Relaxed structures: Cu3Al

In Cu3Al, one Al atom in 8 was replaced by Cd or Sn. All runs used one cell of 32 atoms, in which the atoms and the lattice relaxed.

Cd substituting for Al in Cu3Al (P4/mmm), 1 in 8, relaxed in PBE (GPAW):
{"group": "I4/mmm", "cell": {"a": 10.465, "c": 7.5}, "sites": [["Al", "2b", 0, 0, 0.5], ["Al", "4c", 0, 0.5, 0], ["Al", "8h", 0.248, 0.248, 0], ["Cd", "2a", 0, 0, 0], ["Cu", "8i", 0, 0.2558, 0], ["Cu", "8j", 0, 0.2516, 0.5], ["Cu", "16k", 0.1246, 0.3754, 0.25], ["Cu", "16m", 0.1277, 0.1277, 0.2573]]}

Sn substituting for Al in Cu3Al (P4/mmm), 1 in 8, relaxed in PBE (GPAW):
{"group": "I4/mmm", "cell": {"a": 10.595, "c": 7.346}, "sites": [["Al", "2b", 0, 0, 0.5], ["Al", "4c", 0, 0.5, 0], ["Al", "8h", 0.2494, 0.2494, 0], ["Cu", "8i", 0, 0.2561, 0], ["Cu", "8j", 0, 0.2504, 0.5], ["Cu", "16k", 0.1246, 0.3754, 0.25], ["Cu", "16m", 0.1283, 0.1283, 0.2563], ["Sn", "2a", 0, 0, 0]]}
